Relaxed structures: MoC

Hydrostatic pressure was applied to MoC. The atoms and the lattice relaxed at each pressure.

MoC (P-6m2), at 5 GPa, relaxed in r2SCAN (our DFT code):
{"group": "P-6m2", "cell": {"a": 2.897, "c": 2.808}, "sites": [["C", "1b", 0, 0, 0.5], ["Mo", "1e", "2/3", "1/3", 0]]}

MoC (P-6m2), at 10 GPa, relaxed in r2SCAN (our DFT code):
{"group": "P-6m2", "cell": {"a": 2.883, "c": 2.798}, "sites": [["C", "1b", 0, 0, 0.5], ["Mo", "1e", "2/3", "1/3", 0]]}

MoC (P-6m2), at 15 GPa, relaxed in PBEsol (our DFT code):
{"group": "P-6m2", "cell": {"a": 2.852, "c": 2.778}, "sites": [["C", "1b", 0, 0, 0.5], ["Mo", "1e", "2/3", "1/3", 0]]}

MoC (P-6m2), at 15 GPa, relaxed in PBE (Quantum ESPRESSO):
{"group": "P-6m2", "cell": {"a": 2.871, "c": 2.793}, "sites": [["C", "1b", 0, 0, 0.5], ["Mo", "1e", "2/3", "1/3", 0]]}

MoC (P-6m2), at 15 GPa, relaxed in r2SCAN (our DFT code):
{"group": "P-6m2", "cell": {"a": 2.87, "c": 2.789}, "sites": [["C", "1b", 0, 0, 0.5], ["Mo", "1e", "2/3", "1/3", 0]]}

MoC (P-6m2), at 20 GPa, relaxed in PBEsol (our DFT code):
{"group": "P-6m2", "cell": {"a": 2.84, "c": 2.77}, "sites": [["C", "1b", 0, 0, 0.5], ["Mo", "1e", "2/3", "1/3", 0]]}

MoC (P-6m2), at 20 GPa, relaxed in PBE (Quantum ESPRESSO):
{"group": "P-6m2", "cell": {"a": 2.859, "c": 2.784}, "sites": [["C", "1b", 0, 0, 0.5], ["Mo", "1e", "2/3", "1/3", 0]]}

MoC (P-6m2), at 20 GPa, relaxed in r2SCAN (our DFT code):
{"group": "P-6m2", "cell": {"a": 2.858, "c": 2.78}, "sites": [["C", "1b", 0, 0, 0.5], ["Mo", "1e", "2/3", "1/3", 0]]}
